Computed properties of AuZnAs (F-43m)

This crystal was built from LiZnAs (F-43m) by replacing Li by Au.

VASP relaxed the cell in r2SCAN, with PBE PAW potentials (Zn, As, Au), a 520 eV cutoff, Gaussian smearing of 0.1 eV. A copy was also relaxed with PBEsol (GPAW), the machine-learned potential PET-OMat-S and LAK (VASP).

Computing times, on virtual CPUs of a shared Intel Xeon server
Method | k-points | One run
r2SCAN (VASP) | 11×11×11 | not given
r2SCAN (GPAW) | 11×11×11 | 81 s on 2 CPUs
PBEsol (GPAW) | 11×11×11 | 36 s on 2 CPUs
LAK (VASP) | 11×11×11 | not given
HSE06+D3(BJ) (VASP) | 6×6×6 | not given
PET-OMat-S | n/a | under 1 s on 1 CPU
One run is the wall time to compute the 3-atom cell from scratch, at fixed geometry with those k-points, plus any analysis of its bands, orbitals and charges, which differs between methods.

A machine-learned potential finds that this structure, once disturbed, distorts and gains at least 121 meV per atom. The Fermi velocity is from interpolated bands, which at times puts it 10 to 20% too low. The density of states is a broadened average over interpolated bands, and can be 20% or more from the value at the Fermi level itself.

Property | r2SCAN | PBEsol | PET-OMat-S | LAK
Formation energy (eV/atom) | 0.076 | 0.095 | 0.053 | 0.075
Volume per atom (Å³) | 19.39 | 19.10 | 20.14 | 20.46
Density of states at E_F (states/eV per atom) | 0.22 | 0.26 | n/a | 0.22
Highest phonon at Γ (cm⁻¹) | n/a | 108 | 89 | n/a
Mean Fermi velocity (10⁵ m/s) | 7.9 | 7.7 | n/a | 7.8

It has no band gap in r2SCAN.

At 0 K, PBEsol finds it unstable against strain. In r2SCAN it is unstable against its elements.

The crystal is cubic (F-43m). Its primitive cell in extended XYZ format, in Å:
3
Lattice="0 3.0754 3.0754 3.0754 0 3.0754 3.0754 3.0754 0" pbc="T T T"
Au 1.538 1.538 1.538
Zn 4.613 4.613 4.613
As 0 0 0